NbAu2Zn3 (P4/mmm)

NbAu2Zn3 was modelled from NbNi2Zn3 (P4/mmm) by replacing Ni by Au.

Structure relaxed by r2SCAN in our DFT code. Relaxed separately: PBEsol (our DFT code).

Computing times, on virtual CPUs of a shared AMD EPYC server
Method | k-points | One run
r2SCAN (our DFT code) | 12×12×4 | 58 s on 1 CPU
PBEsol (our DFT code) | 12×12×4 | 40 s on 1 CPU
r2SCAN+rVV10 (our DFT code) | 12×12×4 | 44 s on 1 CPU
HSE12s (our DFT code) | 10×10×3 | 61 s on 4 CPUs
HSE06 (our DFT code) | 10×10×3 | 53 s on 4 CPUs
One run is the wall time to compute the 6-atom cell from scratch, at fixed geometry with those k-points, plus any analysis of its bands, orbitals and charges, which differs between methods.

The plasma energy is the unscreened one, from the bands' slopes on the Fermi surface, which was sampled on a fine grid of its own, and not on the k-mesh. It is not the plasmon's energy, which is shifted by transitions between bands. Among metals that have been measured, Drude fits to optical data mostly come within 10% of such values for simple and noble metals. They are up to about 40% lower for transition metals and their compounds, and lower still for strongly correlated ones. The mean over directions is a root mean square. Spin-orbit coupling can matter with Au: in tests on metals with 5d elements, it lowered the plasma energy by 5% typically and 17% at most. The product ρλ of resistivity and mean free path follows from the Fermi surface alone, which was sampled on a fine grid of its own, and not on the k-mesh. It assumes one mean free path λ for all electrons, and gives neither ρ nor λ by itself. The smaller it is, the less resistivity a thin film's or wire's surfaces add. As a guide to real films it is rough: among metals that have been measured, fits to resistivity against thickness match it for some, and are larger for most, at times tenfold. The mean over directions is a harmonic one. Spin-orbit coupling can matter with Au: in tests on W and Pt, it raised ρλ by 10 to 25%.

The crystal is tetragonal (P4/mmm). Its primitive cell in POSCAR format:
NbAu2Zn3
1.0
2.8806 0 0
0 2.8806 0
0 0 11.3854
Au Zn Nb
2 3 1
Direct
0 0 0.3372
0 0 0.6628
0.5 0.5 0.5
0.5 0.5 0.1729
0.5 0.5 0.8271
0 0 0

Property | r2SCAN | PBEsol
Formation energy (eV/atom) | −0.171 | −0.167
Volume per atom (Å³) | 15.75 | 15.42
Drude plasma energy (mean over directions), in eV | 6.26 | 6.13
Resistivity times mean free path, ρλ (mean over directions), in 10⁻¹⁶ Ω m² | 10.0 | 10.2

It has no band gap in r2SCAN. It has none in HSE12s or HSE06 either.

At 0 K, PBEsol in the program VASP finds no imaginary vibration at the zone centre.